Crystal record: TaZr2TiSi8 (Amm2)

TaZr2TiSi8 was derived from HfZr2TiSi8 (Amm2; itself made from TiSi2 by substitution) by replacing Hf by Ta.

We optimised the atoms and lattice with plane-wave r2SCAN in VASP, keeping the symmetry. We then ran WC (GPAW) on the result. For comparison we relaxed it with PBEsol (VASP) and the machine-learned potential PET-OMAD-S.

Computing times, on virtual CPUs of a shared Intel Xeon server
Method | k-points | One run
r2SCAN (VASP) | 9×9×5 | not given
r2SCAN (GPAW) | 9×9×5 | 8.9 min on 8 CPUs
PBEsol (VASP) | 9×9×5 | not given
WC (GPAW) | 9×9×5 | 5.7 min on 6 CPUs
LAK (VASP) | 9×9×5 | not given
PET-OMAD-S | n/a | under 1 s on 1 CPU
One run is the wall time to compute the 12-atom cell from scratch, at fixed geometry with those k-points, plus any analysis of its bands, orbitals and charges, which differs between methods.

The density of states is a broadened average over interpolated bands, and can be 20% or more from the value at the Fermi level itself.

Orthorhombic, Amm2 (No. 38), with a = 7.255 Å, b = 3.604 Å, c = 14.324 Å
Si 2b (1/2, 0, 0.4520), 4c (0.248, 0, 0.5615), 2b (1/2, 0, 0.7462), 4c (0.248, 0, 0.2438), 2a (0, 0, 0.4535), 2a (0, 0, 0.7427)
Ti 2a (0, 0, 0.1038)
Zr 4c (0.250, 0, 0.8930)
Ta 2b (1/2, 0, 0.1052)

Property | Method and value
Formation energy (eV/atom) | r2SCAN gives −0.520, PBEsol gives −0.633, PET-OMAD-S gives −0.651
Volume per atom (Å³) | r2SCAN gives 15.60, PBEsol gives 15.30, PET-OMAD-S gives 15.25
Bulk modulus (GPa) | PET-OMAD-S gives 138
Density of states within 0.4 eV of E_F (states/eV per atom) | r2SCAN gives 0.35, PBEsol gives 0.37, WC gives 0.39

It has no band gap in r2SCAN, and the states at the Fermi level are mainly Ti d, Zr d and Si p.

At 0 K, PET-OMAD-S finds no imaginary vibration in a supercell of 24 atoms.